Rh8Cu (I4/mmm)

Rh8Cu was derived from Co8Cu (I4/mmm) by replacing Co by Rh.

Structure relaxed by PBEsol in our DFT code. Relaxed separately: the hybrid HSE06 (our DFT code) and the machine-learned potential PET-OMat-S.

Computing times, on virtual CPUs of a shared AMD EPYC server
Method | k-points | One run
PBEsol (our DFT code) | 10×10×10 | 74 s on 1 CPU
r2SCAN (VASP) | 10×10×10 | not given
TM (VASP) | 10×10×10 | not given
HSE06 (our DFT code) | 10×10×10 | 52 s on 16 CPUs
PET-OMat-S | n/a | under 1 s on 1 CPU
One run is the wall time to compute the 9-atom cell from scratch, at fixed geometry with those k-points, plus any analysis of its bands, orbitals and charges, which differs between methods.

HSE06 tends to make a metal's bands too wide and its moments too large, so a GGA is often nearer to measurement. The density of states is a broadened average over interpolated bands, and can be 20% or more from the value at the Fermi level itself.

The crystal is tetragonal (I4/mmm). Its primitive cell in extended XYZ format, in Å:
9
Lattice="-3.9922 3.9922 1.8846 3.9922 -3.9922 1.8846 3.9922 3.9922 -1.8846" pbc="T T T"
Rh 2.652 2.652 0
Rh 1.34 1.34 1.885
Rh 1.34 -1.34 1.885
Rh -1.34 1.34 1.885
Rh 2.662 0 0
Rh 5.322 0 0
Rh 0 2.662 0
Rh 0 5.322 0
Cu 0 0 0

At 0 K, PBEsol finds no imaginary vibration at the zone centre. In PBEsol it is unstable against its elements.

Property | PBEsol | HSE06 | PET-OMat-S
Formation energy (eV/atom) | 0.060 | 0.066 | 0.047
Volume per atom (Å³) | 13.35 | 13.43 | 13.88
Bulk modulus (GPa) | 276 | n/a | 226
Density of states at E_F (states/eV per atom) | 1.64 | 1.00 | n/a
Shear modulus (GPa) | 136 | n/a | 116
Debye temperature from elasticity (K) | 467 | n/a | 434
Highest phonon at Γ (cm⁻¹) | 229 | n/a | 213

It has no band gap in PBEsol, and the states at the Fermi level are mainly Rh d. It has none in HSE06 either.